Relaxed structures: MoSSe

Sheets with different numbers of (001) layers were taken from layered MoSSe, stacked as in the bulk. Indices refer to the conventional cell of the ordered crystal (Pm). On the hexagonal axes of the simpler crystal in which S and Se aren't told apart, (001) is of the type {0001}. Each sheet stands free in vacuum, and its atoms and in-plane lattice relaxed.

MoSSe (Pm), relaxed in PBE+D3(BJ) (GPAW):
{"group": "Pm", "cell": {"a": 5.555, "b": 3.211, "c": 12.433, "beta": 90.0}, "sites": [["Mo", "1a", 0.1664, 0, 0.7474], ["Mo", "1a", 0.8335, 0, 0.2576], ["Mo", "1b", 0.3335, 0.5, 0.257], ["Mo", "1b", 0.6666, 0.5, 0.7477], ["S", "1a", 0.1678, 0, 0.3806], ["S", "1a", 0.8336, 0, 0.8703], ["S", "1b", 0.3335, 0.5, 0.6248], ["S", "1b", 0.6659, 0.5, 0.3804], ["Se", "1a", 0.1657, 0, 0.1198], ["Se", "1a", 0.8327, 0, 0.6094], ["Se", "1b", 0.3327, 0.5, 0.8854], ["Se", "1b", 0.668, 0.5, 0.1196]]}

A sheet of MoSSe (Pm), 1 layer, relaxed in PBE+D3(BJ) (GPAW):
6
Lattice="3.215 0 0 0 5.5692 0 0 0 16.2462" pbc="T T F"
Se 0 0.929 6.502
Se 1.608 3.714 6.502
Mo 1.608 1.857 8.212
Mo 0 4.642 8.212
S 0 0.929 9.747
S 1.608 3.714 9.747

A sheet of MoSSe (Pm), 2 layers, relaxed in PBE+D3(BJ) (GPAW):
12
Lattice="3.2127 0 0 0 5.559 0 0 0 22.532" pbc="T T F"
Se 0 0.928 6.489
Se 1.606 3.709 6.491
Mo 1.606 1.854 8.199
Mo 0 4.635 8.202
S 0 0.932 9.737
S 1.606 3.705 9.733
Se 0 4.629 12.609
S 1.606 1.852 12.801
Mo 0 0.925 14.327
Mo 1.606 3.703 14.327
S 0 4.632 15.849
Se 1.606 1.85 16.05
